Relaxed structures from a DFT study of P on Hf's site in HfSiO4 (I41/amd)

They can include metastable forms and reference structures, such as a clean host or a free molecule. Learned potentials proposed many of the starting structures, and made any amorphous part.

A periodic cell (Hf15O64PSi16, charge -2, atomic moments summing to 0.6 μB), relaxed in r2SCAN:
96
Lattice="6.5812 -6.5812 5.9708 6.5812 6.5812 5.9708 -6.5812 -6.5812 5.9708" pbc="T T T"
O -1.255 -1.596 2.671
O 1.2 -1.598 2.67
Si -0.032 -1.616 3.731
Hf 3.318 1.645 3.736
O 3.276 -2.854 4.122
O 3.284 -0.426 4.133
O -0.059 -2.845 4.792
O -0.06 -0.39 4.789
Hf 0.002 -4.93 5.226
Si 3.243 -1.644 5.229
O -4.494 -4.936 5.621
O -2.07 -4.919 5.645
O 2.091 -4.931 5.642
O 4.529 -4.899 5.646
O 2.075 1.647 5.643
O 4.503 1.641 5.632
O 1.948 -1.634 6.209
O 4.363 -1.67 6.361
Si -3.291 -4.927 6.716
Si 3.309 -4.926 6.72
P 6.884 -1.894 6.71
Hf -0.023 -1.639 6.708
Si 3.298 1.644 6.717
Hf 6.58 4.958 6.725
O 6.743 -3.694 7.037
O 0.007 -6.133 7.14
O 6.577 -6.105 7.131
O -0.009 -3.711 7.109
O 6.64 0.558 7.069
O 6.569 2.97 7.203
O -3.298 -6.146 7.789
O 3.307 -6.149 7.797
O -3.295 -3.719 7.808
O 3.279 -3.726 7.808
O 3.291 0.441 7.803
O 3.297 2.869 7.789
Hf -3.293 -8.222 8.206
Hf 3.264 -8.221 8.204
Si 0.004 -4.912 8.213
Si 6.614 -4.878 8.192
Hf 3.378 -1.643 8.184
Si 6.591 1.684 8.2
O -1.239 -8.212 8.57
O 1.211 -8.221 8.556
O -1.191 -1.65 8.625
O 1.236 -1.65 8.604
O 5.261 -1.657 8.871
O 7.994 -1.648 8.967
O 5.375 -4.844 9.248
O -1.235 -4.88 9.254
O 1.241 -4.865 9.254
O 7.811 -4.892 9.29
O 5.369 1.643 9.292
O 7.798 1.669 9.311
Si -0.013 -8.231 9.663
Hf 3.274 -4.909 9.702
Si 0.038 -1.671 9.701
Si 6.594 -1.628 9.742
Hf 3.295 1.621 9.696
Hf 9.874 1.654 9.701
O 3.242 -9.451 10.119
O 3.209 -7.013 10.154
O 3.232 -2.88 10.152
O 9.993 -2.874 10.16
O 3.243 -0.405 10.152
O 9.985 -0.399 10.159
O 0.011 -9.625 10.45
O 0.026 -6.895 10.53
O 0.013 -2.871 10.797
O 6.578 -2.852 10.848
O 0.015 -0.446 10.781
O 6.574 -0.402 10.837
Hf 0.013 -11.52 11.13
Si 3.233 -8.249 11.207
Hf 0.008 -5.007 11.22
Hf 6.581 -4.906 11.196
Si 3.274 -1.643 11.193
Si 9.906 -1.637 11.205
O 2.09 -4.917 11.594
O 4.512 -4.949 11.606
O 4.444 -8.221 12.282
O 2.073 -1.633 12.297
O 4.494 -1.644 12.266
O 8.67 -1.638 12.254
O 11.095 -1.626 12.308
O 2.024 -8.354 12.359
Si 3.289 -4.949 12.684
Hf 6.573 -1.633 12.687
O 6.569 -6.153 13.066
O 6.58 -3.727 13.12
O 3.26 -6.168 13.759
O 3.295 -3.73 13.762
Si 6.579 -4.963 14.17
Hf 3.305 -8.229 14.255
O 5.341 -5.038 15.215
O 7.816 -5.043 15.215

A periodic cell (Hf41O168PSi42, charge +1), relaxed in r2SCAN:
252
Lattice="-13.1625 0 5.9708 -6.5812 -13.1625 0 3.2906 3.2906 14.927" pbc="T T T"
Si -3.28 -4.947 0.759
O -6.566 -10.018 0.997
O -6.565 -12.544 1.12
O -9.841 -12.721 1.821
O -3.326 -6.159 1.844
O -3.262 -3.717 1.825
Si -6.567 -11.304 2.182
Si -6.57 -4.966 2.219
Hf -3.279 -1.638 2.238
O -1.189 -1.603 2.635
O -5.347 -1.626 2.654
O -5.258 -8.23 2.845
O -7.9 -8.231 2.851
O -11.927 -11.507 3.329
O -7.782 -11.352 3.254
O -5.354 -11.353 3.255
O -7.781 -4.943 3.322
O -5.359 -4.937 3.32
Hf -9.857 -11.508 3.728
Si -6.576 -8.199 3.742
Hf -9.849 -4.935 3.744
Hf -3.288 -4.927 3.73
Si -6.567 -1.639 3.731
O -9.86 -2.861 4.148
O -3.268 -2.846 4.136
O -3.262 -0.416 4.138
O -9.959 -9.45 4.202
O -9.953 -6.999 4.204
O -3.209 -6.994 4.192
O -13.204 -9.44 4.836
O -13.203 -7.033 4.835
O -6.567 -2.85 4.811
O -6.574 -0.421 4.811
O 0.02 -0.374 4.784
O -6.58 -9.411 4.867
O -6.579 -6.991 4.852
Hf -13.151 -11.522 5.236
Hf -6.568 -11.459 5.218
Hf -13.153 -4.957 5.23
Hf -6.572 -4.938 5.212
Si -9.863 -1.645 5.227
Si -3.268 -1.633 5.221
Si -9.919 -8.224 5.273
O -17.683 -11.501 5.629
O -15.245 -11.509 5.627
O -8.645 -11.513 5.62
O -8.654 -4.929 5.639
O -4.486 -4.924 5.625
O -2.039 -4.911 5.633
O -11.083 -11.528 5.651
O -11.091 -4.927 5.654
O -11.138 -8.226 6.349
O -8.686 -8.222 6.327
O -4.484 -8.225 6.316
O -11.087 -1.634 6.301
O -8.648 -1.638 6.309
O -4.486 -1.634 6.3
O -2.051 -1.635 6.3
O -15.529 -8.224 6.354
Si -16.457 -11.502 6.714
Si -9.855 -11.517 6.717
Hf -13.207 -8.228 6.734
Hf -6.581 -8.214 6.709
Si -9.866 -4.931 6.723
Si -3.265 -4.929 6.69
Hf -13.146 -1.665 6.75
Hf -6.563 -1.645 6.712
O -13.179 -10.296 7.136
O -6.572 -10.3 7.138
O -13.17 -6.15 7.138
O -6.579 -6.146 7.13
O -13.15 -3.71 7.142
O -6.577 -3.709 7.121
O -6.574 0.434 7.13
O 0.016 0.433 7.125
O -16.47 -10.288 7.799
O -9.857 -10.304 7.8
O -9.867 -6.144 7.808
O -3.264 -6.147 7.775
O -9.863 -3.711 7.801
O -3.265 -3.717 7.777
O -9.871 0.44 7.791
O -3.263 0.43 7.802
Si -13.155 -11.516 8.215
Hf -9.872 -8.227 8.226
Hf -3.274 -8.245 8.194
Si -13.154 -4.933 8.219
Si -6.576 -4.927 8.193
Hf -9.846 -1.637 8.21
Hf -3.269 -1.635 8.208
Si 0.011 1.642 8.211
Hf -16.494 -8.223 8.326
O -14.374 -8.223 8.611
O -11.95 -8.226 8.627
O -7.791 -8.225 8.624
O -5.348 -8.225 8.621
O -1.192 -1.653 8.62
O -11.936 -1.605 8.605
O -7.778 -1.638 8.627
O -5.344 -1.649 8.622
O -14.37 -11.521 9.293
O -11.934 -11.516 9.29
O -14.368 -4.926 9.293
O -11.932 -4.93 9.296
O -7.782 -4.929 9.287
O -5.351 -4.932 9.258
O -1.203 1.638 9.296
O 1.228 1.633 9.291
Hf -3.26 -4.937 9.602
Hf -16.438 -11.509 9.694
Si -13.163 -8.223 9.706
Si -6.57 -8.232 9.693
Hf -9.856 -4.934 9.699
Si 0.022 -1.654 9.703
Si -13.143 -1.604 9.7
Si -6.558 -1.647 9.705
Hf -3.277 1.641 9.708
O -9.862 -9.447 10.123
O -9.855 -7.006 10.123
O -3.269 -7.016 10.1
O -9.853 -2.859 10.113
O -3.267 -2.875 10.1
O -9.862 -0.425 10.11
O -3.274 -0.441 10.132
O -16.363 -9.45 10.16
O -13.156 -9.44 10.787
O -6.569 -9.447 10.778
O -13.155 -7.005 10.784
O -6.564 -7.016 10.779
O -6.568 -2.868 10.784
O -13.138 -2.828 10.772
O -6.545 -0.436 10.79
O 0.003 -0.443 10.79
Si -3.27 -8.254 11.151
Si -16.419 -8.223 11.225
Si -9.853 -8.227 11.196
Hf -13.136 -4.924 11.19
Hf -6.571 -4.938 11.161
Si -3.271 -1.669 11.201
Si -9.848 -1.642 11.194
Hf -6.567 1.644 11.199
Hf 0.011 1.635 11.189
O -4.493 -4.938 11.512
O -2.039 -4.94 11.508
O -17.657 -11.524 11.583
O -15.219 -11.542 11.61
O -11.04 -4.933 11.619
O -8.601 -4.936 11.618
O -4.489 1.634 11.613
O -2.057 1.635 11.615
O 2.089 1.618 11.604
O -4.479 -8.28 12.245
O -15.21 -8.227 12.309
O -11.057 -8.221 12.287
O -8.63 -8.227 12.273
O -8.628 -1.654 12.274
O -4.478 -1.711 12.292
O -2.064 -1.71 12.291
O -11.062 -1.648 12.277
Si -3.265 -4.926 12.503
Hf -13.137 -8.227 12.691
Hf -6.57 -8.241 12.674
Si -9.817 -4.941 12.693
Hf -13.14 -1.628 12.683
Hf -6.55 -1.646 12.7
Hf 0.005 -1.65 12.699
Si -9.863 1.631 12.674
Si -3.273 1.627 12.696
O -13.138 -10.306 13.102
O -6.548 -10.304 13.1
O -6.425 -6.167 13.098
O -13.106 -6.149 13.088
O -13.105 -3.71 13.085
O -6.407 -3.734 13.121
O -6.558 0.422 13.103
O 0.018 0.424 13.105
O -3.269 -6.218 13.602
O -16.448 -10.317 13.753
O -9.846 -10.31 13.769
O -9.778 -6.149 13.785
O -3.269 -3.924 13.795
O -9.784 -3.734 13.786
O -9.862 0.418 13.763
O -3.272 0.413 13.781
Hf -3.271 -8.392 14.086
Hf -9.841 -8.24 14.185
Si -6.332 -4.96 14.174
Si -13.091 -4.93 14.16
Hf -3.274 -1.656 14.249
Hf -9.846 -1.65 14.181
Si -6.562 1.64 14.181
Si 0.023 1.642 14.182
O -14.353 -8.228 14.597
O -11.913 -8.224 14.597
O -7.752 -8.217 14.583
O -5.315 -8.209 14.586
O -11.92 -1.651 14.598
O -7.775 -1.676 14.601
O -5.355 -1.637 14.597
O -1.194 -1.633 14.594
P -3.274 -5.35 14.977
O -4.892 -5.081 15.146
O -1.653 -5.08 15.15
O -14.317 -4.935 15.227
O -11.873 -4.938 15.248
O -7.479 -4.938 15.312
O -7.782 1.635 15.257
O -5.349 1.641 15.264
O -1.189 1.65 15.264
O 1.247 1.657 15.257
Si -13.134 -8.233 15.67
Si -6.542 -8.211 15.672
Hf -9.794 -4.941 15.665
Si -6.561 -1.665 15.688
Hf -9.858 1.621 15.656
Hf -3.272 1.643 15.678
O -3.278 -2.82 16.014
O -16.435 -9.467 16.053
O -9.843 -9.433 16.085
O -9.825 -7.002 16.088
O -9.837 -2.885 16.09
O -9.853 -0.451 16.087
O -3.276 -0.402 16.107
O -13.136 -9.449 16.752
O -13.132 -7.015 16.751
O -6.538 -6.996 16.758
O -13.129 -2.875 16.752
O -6.524 -2.88 16.773
O -6.576 -0.442 16.761
Hf -13.117 -4.94 17.131
Si -9.845 -8.221 17.168
Si -9.855 -1.667 17.171
Hf -6.562 1.632 17.162
Hf -6.531 -4.935 17.299
O -11.09 -4.946 17.585
O -8.662 -4.941 17.58
O -8.64 1.619 17.576
O -4.494 1.658 17.581
O -15.224 -8.279 18.216
O -11.07 -8.215 18.241
O -11.079 -1.673 18.245
O -8.644 -1.666 18.255
Hf -13.133 -8.241 18.646
Si -9.857 1.574 18.643
Si -9.881 -4.947 18.666
O -13.281 -6.167 19.067
O -13.3 -3.734 19.087
O -6.58 2.863 19.074
O -9.865 0.393 19.748
O -9.855 2.794 19.739
Si -13.378 -4.96 20.141
O -11.936 -1.672 20.571

A periodic cell (Hf41O168PSi42, charge -1), relaxed in r2SCAN:
252
Lattice="-13.1625 0 5.9708 -6.5812 -13.1625 0 3.2906 3.2906 14.927" pbc="T T T"
O -4.562 -8.471 0.315
Si -3.295 -4.945 0.756
O -6.576 -12.706 1.147
O -6.393 -10.304 1.063
O -9.849 -12.741 1.815
O -3.33 -6.176 1.822
O -3.285 -3.727 1.838
Si -6.538 -11.495 2.232
Si -6.582 -4.887 2.239
Hf -3.295 -1.641 2.246
O -1.211 -1.638 2.649
O -5.353 -1.603 2.671
O -5.271 -8.289 2.8
O -7.913 -8.265 2.865
O -11.947 -11.524 3.328
O -7.777 -11.441 3.271
O -7.797 -4.917 3.34
O -5.37 -4.901 3.345
Hf -9.872 -11.496 3.723
Si -6.583 -8.225 3.728
Hf -9.872 -4.957 3.734
Hf -3.309 -4.933 3.741
Si -6.579 -1.629 3.738
O -9.874 -2.869 4.149
O -3.273 -0.42 4.147
O -9.943 -9.471 4.185
O -9.929 -6.988 4.184
O -3.251 -7.004 4.172
O -3.285 -2.855 4.151
O -13.174 -9.444 4.818
O -13.172 -7.021 4.822
O -6.556 -7.005 4.835
O -6.581 -2.846 4.818
O -6.582 -0.421 4.828
O -0.006 -0.409 4.805
O -6.558 -9.436 4.856
Hf -13.149 -11.518 5.232
Hf -6.573 -11.487 5.232
Si -9.895 -8.229 5.222
Hf -13.168 -4.952 5.224
Hf -6.589 -4.94 5.22
Si -9.874 -1.658 5.23
Si -3.285 -1.635 5.228
O -17.65 -11.544 5.623
O -15.226 -11.522 5.639
O -11.087 -11.534 5.648
O -8.645 -11.516 5.627
O -4.507 -4.929 5.646
O -2.075 -4.922 5.648
O -11.103 -4.926 5.653
O -8.661 -4.935 5.651
O -15.293 -8.227 6.318
O -11.105 -8.228 6.324
O -8.671 -8.226 6.304
O -4.493 -8.229 6.316
O -11.094 -1.651 6.308
O -8.66 -1.65 6.311
O -4.502 -1.639 6.308
O -2.071 -1.642 6.311
Si -16.44 -11.53 6.72
Si -9.86 -11.52 6.712
Hf -13.178 -8.229 6.722
Hf -6.586 -8.221 6.702
Si -9.88 -4.937 6.722
Si -3.293 -4.929 6.724
Hf -13.162 -1.666 6.735
Hf -6.579 -1.648 6.717
O -13.164 -10.302 7.137
O -6.58 -10.302 7.143
O -13.172 -6.158 7.137
O -6.583 -6.152 7.143
O -13.17 -3.722 7.141
O -6.582 -3.717 7.138
O -6.579 0.427 7.141
O 0.003 0.432 7.136
O -16.436 -10.321 7.812
O -9.863 -10.306 7.795
O -9.88 -6.152 7.804
O -3.292 -6.149 7.8
O -9.878 -3.721 7.804
O -3.295 -3.715 7.808
O -9.866 0.417 7.797
O -3.275 0.428 7.794
Si -13.155 -11.519 8.216
Hf -9.877 -8.23 8.202
Hf -3.291 -8.23 8.206
Si -13.174 -4.943 8.215
Si -6.585 -4.934 8.217
Hf -9.867 -1.651 8.216
Hf -3.29 -1.641 8.223
Si 0.004 1.644 8.218
Hf -16.477 -8.24 8.27
O -14.379 -8.231 8.626
O -11.95 -8.23 8.63
O -7.803 -8.232 8.622
O -5.363 -8.231 8.623
O -1.217 -1.651 8.632
O -11.949 -1.636 8.624
O -7.798 -1.65 8.625
O -5.365 -1.646 8.625
O -18.502 -11.5 9.285
O -14.368 -11.523 9.298
O -11.938 -11.515 9.292
O -14.389 -4.94 9.293
O -11.956 -4.937 9.29
O -7.804 -4.934 9.295
O -5.368 -4.933 9.298
O -1.212 1.643 9.298
O 1.221 1.647 9.296
Hf -16.43 -11.521 9.713
Si -13.165 -8.23 9.708
Si -6.583 -8.231 9.696
Hf -9.879 -4.939 9.706
Hf -3.295 -4.939 9.703
Si -13.164 -1.632 9.708
Si -6.581 -1.647 9.706
Si 0.001 -1.65 9.712
Hf -3.286 1.642 9.704
O -16.387 -9.456 10.149
O -9.871 -9.447 10.115
O -9.875 -7.013 10.116
O -3.29 -7.021 10.1
O -9.879 -2.861 10.118
O -3.295 -2.867 10.142
O -9.868 -0.43 10.117
O -3.295 -0.43 10.102
O -13.163 -9.446 10.788
O -6.575 -9.443 10.784
O -13.167 -7.011 10.786
O -6.583 -7.015 10.776
O -13.165 -2.851 10.783
O -6.581 -2.865 10.78
O -6.592 -0.426 10.777
O 0.016 -0.426 10.78
Si -16.437 -8.227 11.213
Si -9.875 -8.23 11.193
Si -3.287 -8.226 11.184
Hf -13.171 -4.934 11.192
Hf -6.595 -4.935 11.209
Si -9.872 -1.645 11.2
Si -3.293 -1.63 11.211
Hf -6.574 1.638 11.206
Hf 0.003 1.64 11.201
O -17.662 -11.52 11.612
O -15.23 -11.53 11.618
O -4.512 -5.005 11.623
O -2.075 -4.995 11.583
O -11.103 -4.938 11.599
O -8.676 -4.935 11.608
O -4.5 1.639 11.611
O -2.069 1.644 11.613
O 2.079 1.64 11.611
O -2.049 -1.575 12.244
O -15.227 -8.222 12.297
O -11.09 -8.23 12.271
O -8.655 -8.227 12.27
O -4.49 -8.203 12.286
O -11.095 -1.634 12.271
O -8.659 -1.648 12.278
O -4.532 -1.597 12.251
Hf -13.158 -8.23 12.692
Hf -6.591 -8.215 12.68
Si -9.894 -4.937 12.689
Si -3.28 -4.867 12.668
Hf -13.162 -1.639 12.693
Hf -6.57 -1.65 12.696
Hf -0.023 -1.641 12.704
Si -9.867 1.639 12.694
Si -3.286 1.637 12.698
O -13.159 -10.301 13.104
O -6.563 -10.291 13.107
O -13.166 -6.153 13.1
O -6.627 -6.156 13.078
O -13.165 -3.717 13.097
O -6.592 -3.729 13.089
O -6.588 0.434 13.101
O 0.017 0.44 13.1
O -3.24 -3.588 13.584
O -16.45 -10.306 13.772
O -9.867 -10.286 13.754
O -9.907 -6.161 13.755
O -3.177 -6.089 13.827
O -9.918 -3.712 13.754
O -9.876 0.425 13.775
O -3.288 0.441 13.792
Hf -3.271 -8.313 14.136
Hf -9.869 -8.221 14.181
Si -13.169 -4.934 14.176
Si -6.63 -4.946 14.187
Hf -9.875 -1.654 14.184
Si -6.582 1.646 14.185
Si 0.01 1.652 14.184
Hf -3.296 -1.678 14.253
O -14.378 -8.236 14.6
O -11.945 -8.235 14.592
O -7.778 -8.228 14.582
O -5.33 -8.2 14.604
O -7.815 -1.65 14.604
O -11.953 -1.647 14.594
O -5.393 -1.62 14.583
O -1.193 -1.6 14.582
O -7.905 -4.918 15.194
O -5.485 -5.011 15.292
O -14.387 -4.934 15.251
O -11.964 -4.937 15.266
O -7.8 1.644 15.262
O 1.23 1.643 15.261
O -5.37 1.66 15.267
O -1.202 1.657 15.266
P -2.979 -5.372 15.441
Si -13.159 -8.236 15.672
Si -6.566 -8.225 15.671
Hf -9.881 -4.93 15.688
Si -6.591 -1.647 15.677
Hf -9.868 1.635 15.673
Hf -3.288 1.666 15.667
O -3.262 -2.714 16.039
O -16.457 -9.452 16.094
O -9.86 -9.426 16.081
O -9.878 -7.008 16.087
O -9.896 -2.855 16.087
O -9.882 -0.427 16.096
O -3.301 -0.306 16.168
O -13.159 -7.018 16.746
O -13.164 -9.448 16.759
O -6.617 -7.034 16.769
O -13.166 -2.867 16.764
O -6.598 -2.848 16.767
O -6.585 -0.423 16.752
Hf -6.5 -4.937 17.126
Si -9.864 -8.22 17.168
Hf -13.164 -4.943 17.154
Si -9.886 -1.647 17.174
Hf -6.57 1.632 17.171
O -11.104 -4.931 17.6
O -8.661 -4.937 17.568
O -8.651 1.633 17.583
O -4.514 1.691 17.599
O -15.238 -8.231 18.245
O -11.083 -8.231 18.246
O -11.1 -1.654 18.256
O -8.67 -1.642 18.253
Hf -13.141 -8.251 18.65
Si -9.861 -4.94 18.654
Si -9.868 1.613 18.655
O -13.148 -6.183 19.049
O -13.236 -3.742 19.103
O -6.589 2.853 19.081
O -9.875 0.417 19.749
O -9.866 2.837 19.734
Si -13.175 -4.989 20.136
O -11.94 -1.663 20.583

A periodic cell (Hf41O168PSi42, charge -3), relaxed in r2SCAN:
252
Lattice="-13.1625 0 5.9708 -6.5812 -13.1625 0 3.2906 3.2906 14.927" pbc="T T T"
O -4.499 -8.345 0.354
Si -3.29 -4.938 0.758
O -6.465 -10.332 0.924
O -6.579 -12.742 1.184
O -9.848 -12.738 1.814
O -3.303 -6.155 1.84
O -3.288 -3.72 1.841
Si -6.551 -11.441 2.163
Si -6.576 -4.86 2.246
Hf -3.294 -1.64 2.245
O -1.214 -1.651 2.655
O -5.344 -1.575 2.685
O -7.921 -8.237 2.886
O -5.219 -8.24 2.891
O -7.776 -11.406 3.248
O -11.942 -11.521 3.319
O -7.791 -4.907 3.348
O -5.364 -4.9 3.355
Hf -9.864 -11.488 3.709
Si -6.577 -8.202 3.727
Hf -9.865 -4.953 3.733
Si -6.576 -1.619 3.74
Hf -3.301 -4.933 3.758
O -3.263 -0.411 4.147
O -9.948 -9.463 4.179
O -9.938 -6.979 4.186
O -3.212 -6.984 4.195
O -9.871 -2.876 4.153
O -3.284 -2.848 4.155
O -13.156 -9.438 4.811
O -13.156 -7.014 4.818
O -6.572 -6.987 4.848
O -6.576 -2.838 4.82
O -6.582 -0.414 4.835
O -0.002 -0.392 4.787
O -6.571 -9.418 4.856
Hf -13.155 -11.507 5.224
Hf -6.577 -11.462 5.197
Si -9.893 -8.222 5.219
Hf -13.162 -4.95 5.228
Hf -6.578 -4.936 5.231
Si -9.862 -1.664 5.232
Si -3.28 -1.626 5.228
O -17.644 -11.551 5.607
O -15.218 -11.517 5.646
O -11.086 -11.527 5.641
O -8.646 -11.509 5.615
O -11.095 -4.919 5.657
O -8.654 -4.927 5.658
O -4.497 -4.924 5.663
O -2.068 -4.907 5.667
O -15.243 -8.224 6.298
O -11.099 -8.223 6.325
O -8.671 -8.218 6.3
O -4.494 -8.218 6.314
O -11.08 -1.66 6.312
O -8.65 -1.655 6.316
O -4.499 -1.629 6.305
O -2.064 -1.63 6.307
Si -16.445 -11.518 6.71
Si -9.86 -11.513 6.704
Hf -13.173 -8.223 6.725
Hf -6.577 -8.209 6.701
Si -9.874 -4.929 6.727
Hf -13.162 -1.657 6.734
Hf -6.572 -1.64 6.721
Si -3.285 -4.925 6.755
O -13.157 -10.295 7.134
O -6.591 -10.294 7.134
O -13.16 -6.153 7.147
O -6.57 -6.138 7.149
O -13.163 -3.721 7.144
O -6.573 -3.706 7.145
O -6.578 0.433 7.143
O 0.012 0.44 7.121
O -16.433 -10.308 7.802
O -9.86 -10.299 7.787
O -9.878 -6.145 7.807
O -3.286 -6.142 7.827
O -9.868 -3.715 7.811
O -3.29 -3.697 7.816
O -9.872 0.427 7.791
O -3.279 0.435 7.783
Si -13.158 -11.51 8.214
Si -6.58 -11.512 8.207
Hf -9.875 -8.221 8.198
Si -13.162 -4.934 8.223
Si -6.571 -4.924 8.227
Hf -9.867 -1.642 8.216
Hf -3.286 -1.643 8.228
Hf -16.492 -8.224 8.264
Hf -3.292 -8.213 8.265
O -14.372 -8.221 8.622
O -11.944 -8.224 8.637
O -7.811 -8.199 8.613
O -5.38 -8.237 8.618
O -11.941 -1.647 8.63
O -7.799 -1.641 8.626
O -5.366 -1.633 8.627
O -1.208 -1.634 8.626
O -18.515 -11.436 9.245
O -14.374 -11.51 9.291
O -11.941 -11.505 9.29
O -14.377 -4.925 9.305
O -11.944 -4.927 9.299
O -7.794 -4.932 9.297
O -5.357 -4.919 9.307
O -1.22 1.624 9.278
O 1.214 1.664 9.29
Hf -16.445 -11.495 9.699
Si -13.167 -8.219 9.709
Si -6.596 -8.235 9.695
Hf -9.857 -4.931 9.719
Si -13.161 -1.626 9.705
Si -6.583 -1.636 9.707
Si 0.007 -1.641 9.709
Hf -3.285 1.646 9.698
Hf -3.294 -4.919 9.81
O -9.872 -9.44 10.111
O -9.874 -7.005 10.118
O -3.303 -7.01 10.134
O -9.869 -2.847 10.123
O -3.281 -2.827 10.126
O -9.873 -0.414 10.112
O -3.293 -0.412 10.092
O -16.362 -9.449 10.161
O -6.677 -9.47 10.745
O -13.165 -9.436 10.789
O -13.165 -7 10.788
O -6.546 -7.028 10.785
O -13.16 -2.838 10.792
O -6.587 -2.849 10.784
O -6.606 -0.408 10.769
O 0.027 -0.417 10.774
Hf -13.162 -11.513 11.204
Si -16.428 -8.217 11.224
Si -9.873 -8.225 11.192
Hf -13.167 -4.924 11.205
Hf -6.523 -4.931 11.223
Si -9.869 -1.627 11.2
Si -3.29 -1.612 11.21
Hf -0.005 1.645 11.197
Si -3.308 -8.167 11.3
O -17.669 -11.505 11.594
O -15.236 -11.521 11.615
O -11.094 -4.922 11.606
O -8.662 -4.928 11.611
O -4.499 -4.887 11.637
O -2.058 -4.924 11.631
O -4.509 1.646 11.611
O -2.082 1.631 11.602
O 2.075 1.633 11.612
O -4.597 -8.646 12.201
O -4.543 -1.539 12.226
O -2.039 -1.539 12.232
O -15.219 -8.216 12.311
O -11.094 -8.222 12.265
O -8.66 -8.22 12.272
O -11.094 -1.619 12.266
O -8.658 -1.624 12.28
Si -16.458 -11.508 12.687
Hf -13.163 -8.215 12.701
Hf -6.566 -8.249 12.671
Si -9.878 -4.921 12.691
Hf -13.158 -1.625 12.692
Hf -6.565 -1.645 12.692
Hf -0.017 -1.645 12.698
Si -3.292 1.636 12.696
O -3.363 -6.758 12.814
Si -3.26 -5.082 12.845
O -13.157 -10.292 13.107
O -6.63 -10.321 13.101
O -6.594 -6.161 13.079
O -13.168 -6.137 13.106
O -13.163 -3.705 13.11
O -6.604 -3.719 13.098
O -6.604 0.443 13.097
O 0.021 0.425 13.104
O -3.292 -3.538 13.489
O -9.872 -10.28 13.746
O -16.456 -10.29 13.761
O -9.905 -6.147 13.756
O -9.912 -3.695 13.756
O -9.886 0.442 13.768
O -3.287 0.446 13.794
Hf -3.281 -8.345 14.099
Hf -9.862 -8.21 14.172
Si -13.173 -4.923 14.191
Si -6.625 -4.948 14.181
Hf -3.293 -1.709 14.218
Hf -9.87 -1.629 14.189
Si -0.004 1.636 14.186
Si -6.587 1.651 14.184
O -14.36 -8.23 14.603
O -11.935 -8.206 14.586
O -7.793 -8.228 14.59
O -5.357 -8.24 14.575
O -11.948 -1.637 14.59
O -7.812 -1.639 14.608
O -5.391 -1.606 14.572
O -1.187 -1.61 14.581
O -7.899 -4.922 15.191
P -3.009 -5.195 15.265
O -5.475 -4.995 15.287
O -14.388 -4.923 15.27
O -11.962 -4.934 15.27
O -5.37 1.646 15.259
O -1.208 1.65 15.276
O 1.22 1.636 15.26
O -7.802 1.659 15.263
Si -13.144 -8.235 15.676
Si -6.57 -8.227 15.661
Hf -9.883 -4.92 15.688
Si -6.581 -1.638 15.674
Hf -9.874 1.71 15.682
Hf -3.292 1.671 15.666
O -3.273 -2.671 16.033
O -16.449 -9.393 16.065
O -9.866 -9.419 16.076
O -9.878 -6.998 16.088
O -9.893 -2.839 16.087
O -9.878 -0.407 16.091
O -3.287 -0.266 16.206
O -13.08 -9.466 16.731
O -13.178 -7.027 16.762
O -6.611 -7.028 16.756
O -13.157 -2.855 16.76
O -6.588 -2.842 16.762
O -6.575 -0.418 16.752
Hf -6.486 -4.933 17.121
Si -9.868 -8.214 17.165
Hf -13.203 -4.939 17.175
Si -9.879 -1.625 17.169
Hf -6.567 1.642 17.172
O -11.101 -4.93 17.601
O -8.655 -4.924 17.562
O -8.649 1.632 17.586
O -4.509 1.7 17.602
O -15.162 -8.583 18.181
O -8.66 -1.636 18.246
O -11.077 -8.223 18.251
O -11.092 -1.646 18.255
Hf -13.171 -8.266 18.647
Si -9.857 -4.932 18.649
Si -9.869 1.605 18.656
O -13.174 -6.181 19.066
O -13.184 -3.729 19.097
O -6.545 2.837 19.081
O -9.872 0.391 19.734
O -9.862 2.775 19.788
Si -13.155 -4.97 20.143
O -11.931 -1.659 20.591
